Relaxed structures: InGaO3

Biaxial strain was applied to InGaO3 in the (0001) plane. Positive strain is tensile. The atoms and the rest of the lattice relaxed, so that the only stress is the imposed one.

InGaO3 (R3c), relaxed in r2SCAN:
{"group": "R3c", "cell": {"a": 5.253, "c": 13.799}, "sites": [["Ga", "6a", 0, 0, 0.3541], ["In", "6a", 0, 0, 0.1366], ["O", "18b", 0.0552, 0.3504, 0.4198]]}

InGaO3 (R3c), -0.75% biaxial strain in the (0001) plane, relaxed in r2SCAN:
{"group": "R3c", "cell": {"a": 5.213, "c": 13.889}, "sites": [["Ga", "6a", 0, 0, 0.1464], ["In", "6a", 0, 0, 0.3629], ["O", "18b", 0.0169, 0.3888, 0.9136]]}

InGaO3 (R3c), -0.75% biaxial strain in the (0001) plane, relaxed in PBEsol:
{"group": "R3c", "cell": {"a": 5.222, "c": 13.894}, "sites": [["Ga", "6a", 0, 0, 0.1462], ["In", "6a", 0, 0, 0.3632], ["O", "18b", 0.0178, 0.389, 0.9135]]}

InGaO3 (R3c), +0.75% biaxial strain in the (0001) plane, relaxed in r2SCAN:
{"group": "R3c", "cell": {"a": 5.292, "c": 13.713}, "sites": [["Ga", "6a", 0, 0, 0.3547], ["In", "6a", 0, 0, 0.1361], ["O", "18b", 0.0548, 0.3505, 0.4197]]}

InGaO3 (R3c), +0.75% biaxial strain in the (0001) plane, relaxed in PBEsol:
{"group": "R3c", "cell": {"a": 5.301, "c": 13.71}, "sites": [["Ga", "6a", 0, 0, 0.3549], ["In", "6a", 0, 0, 0.1358], ["O", "18b", 0.0549, 0.3515, 0.4198]]}

InGaO3 (R3c), +1.5% biaxial strain in the (0001) plane, relaxed in r2SCAN:
{"group": "R3c", "cell": {"a": 5.332, "c": 13.63}, "sites": [["Ga", "6a", 0, 0, 0.1448], ["In", "6a", 0, 0, 0.3643], ["O", "18b", 0.0173, 0.3877, 0.9136]]}

InGaO3 (R3c), +1.5% biaxial strain in the (0001) plane, other dimensions held, relaxed in r2SCAN:
{"group": "R3c", "cell": {"a": 5.332, "c": 13.8}, "sites": [["Ga", "6a", 0, 0, 0.1447], ["In", "6a", 0, 0, 0.3631], ["O", "18b", 0.0172, 0.387, 0.9141]]}

InGaO3 (R3c), +1.5% biaxial strain in the (0001) plane, other dimensions held, relaxed in PBEsol:
{"group": "R3c", "cell": {"a": 5.34, "c": 13.8}, "sites": [["Ga", "6a", 0, 0, 0.3553], ["In", "6a", 0, 0, 0.1367], ["O", "18b", 0.0539, 0.3515, 0.4193]]}
